Crystal record: TaRh2Ni (P4/mmm)

The starting structure is a calculated one from the Alexandria database (agm003186633).

Structure relaxed by r2SCAN in our DFT code. Also run on that structure: RPA@r2SCAN (VASP). Relaxed separately: the hybrid HSE06 (our DFT code) and PBEsol (our DFT code).

Computing times, on virtual CPUs of a shared AMD EPYC server
Method | k-points | One run
r2SCAN (our DFT code) | 10×10×11 | 30 s on 1 CPU
r2SCAN (VASP) | 10×10×11 | not given
PBEsol (our DFT code) | 10×10×11 | 20 s on 1 CPU
r2SCAN+SOC (VASP) | 10×10×11 | not given
r2SCAN (our DFT code, second run) | 10×10×11 | 16 s on 1 CPU
r2SCAN-L (VASP) | 10×10×11 | not given
HSE06 (our DFT code) | 8×8×9 | 27 s on 4 CPUs
HSE12s (our DFT code) | 8×8×9 | 32 s on 4 CPUs
RPA@r2SCAN (VASP) | n/a | not given
One run is the wall time to compute the 4-atom cell from scratch, at fixed geometry with those k-points, plus any analysis of its bands, orbitals and charges, which differs between methods. The RPA's time for a cell covers about twenty starts of its program, on the primitive cell and several k-meshes, which count as one run.

The properties listed below are for a state with no moment on Ni. The RPA's numerical error is about 5 meV per atom in a crystal with a clear gap and 15 in one without, or at times three times that, so it doesn't resolve smaller differences. Its formation energies count from magnetic elements whose own energies can be 0.1 to 0.2 eV per atom off. HSE06 tends to make a metal's bands too wide and its moments too large, so a GGA is often nearer to measurement. The density of states is a broadened average over interpolated bands, and can be 20% or more from the value at the Fermi level itself.

The crystal is tetragonal (P4/mmm). Its primitive cell in extended XYZ format, in Å:
4
Lattice="3.8541 0 0 0 3.8541 0 0 0 3.6878" pbc="T T T"
Ni 1.927 1.927 0
Rh 0 1.927 1.844
Rh 1.927 0 1.844
Ta 0 0 0

At 0 K, r2SCAN finds no imaginary vibration at the zone centre.

Property | r2SCAN | HSE06 | PBEsol | RPA@r2SCAN
Formation energy (eV/atom) | −0.543 | −0.626 | −0.539 | −0.514
Volume per atom (Å³) | 13.69 | 13.56 | 13.53 | n/a
Bulk modulus (GPa) | n/a | 274 | 274 | n/a
Density of states at E_F (states/eV per atom) | 0.82 | 0.68 | 0.84 | n/a
Shear modulus (GPa) | n/a | 127 | 136 | n/a
Debye temperature from elasticity (K) | n/a | 426 | 440 | n/a
Highest phonon at Γ (cm⁻¹) | 237 | 244 | 237 | n/a

It has no band gap in r2SCAN, and the states at the Fermi level are mainly Rh d and Ni d. It has none in HSE06 or HSE12s either.